Relaxed structures: Y2IrCoZn

In Y2IrCoZn, a fraction x of the Co atoms was replaced by Ni. Every composition used one cell of 15 atoms with 3 of these sites, and the atoms and the lattice relaxed.

Y2IrCoZn (Imm2), relaxed in r2SCAN (VASP):
{"group": "Imm2", "cell": {"a": 4.147, "b": 8.269, "c": 5.582}, "sites": [["Co", "2a", 0, 0, 0.2726], ["Ir", "2a", 0, 0, 0.7001], ["Y", "4d", 0, 0.2902, 0.0041], ["Zn", "2b", 0, 0.5, 0.5124]]}

Y2IrCoZn (Imm2), relaxed in PBEsol (VASP):
{"group": "Imm2", "cell": {"a": 4.1, "b": 8.192, "c": 5.526}, "sites": [["Co", "2a", 0, 0, 0.2698], ["Ir", "2a", 0, 0, 0.7057], ["Y", "4d", 0, 0.2916, 0.0029], ["Zn", "2b", 0, 0.5, 0.5119]]}

Y6Ir3Co2NiZn3 (Imm2), relaxed in PBEsol (VASP):
{"group": "Imm2", "cell": {"a": 8.184, "b": 12.34, "c": 5.523}, "sites": [["Co", "4d", 0, 0.3335, 0.7321], ["Ir", "2a", 0, 0, 0.2795], ["Ir", "4d", 0, 0.3348, 0.2923], ["Ni", "2a", 0, 0, 0.7404], ["Y", "4c", 0.2049, 0.5, 0.4992], ["Y", "8e", 0.2066, 0.1662, 0.4958], ["Zn", "2b", 0, 0.5, 0.9879], ["Zn", "4d", 0, 0.1696, 0.991]]}

Y6Ir3CoNi2Zn3 (Imm2), relaxed in PBEsol (VASP):
{"group": "Imm2", "cell": {"a": 8.187, "b": 12.377, "c": 5.516}, "sites": [["Co", "2b", 0, 0.5, 0.7334], ["Ir", "2b", 0, 0.5, 0.2925], ["Ir", "4d", 0, 0.1682, 0.2806], ["Ni", "4d", 0, 0.1672, 0.7408], ["Y", "4c", 0.2059, 0, 0.4938], ["Y", "8e", 0.2038, 0.333, 0.4975], ["Zn", "2a", 0, 0, 0.9928], ["Zn", "4d", 0, 0.336, 0.9906]]}

Y2IrNiZn (Imm2), relaxed in r2SCAN (VASP):
{"group": "Imm2", "cell": {"a": 4.166, "b": 8.253, "c": 5.583}, "sites": [["Ir", "2a", 0, 0, 0.7194], ["Ni", "2a", 0, 0, 0.2583], ["Y", "4d", 0, 0.2976, 0.0041], ["Zn", "2b", 0, 0.5, 0.5074]]}

Y2IrNiZn (Imm2), relaxed in PBEsol (VASP):
{"group": "Imm2", "cell": {"a": 4.141, "b": 8.184, "c": 5.507}, "sites": [["Ir", "2a", 0, 0, 0.7189], ["Ni", "2a", 0, 0, 0.2581], ["Y", "4d", 0, 0.2972, 0.0044], ["Zn", "2b", 0, 0.5, 0.5076]]}
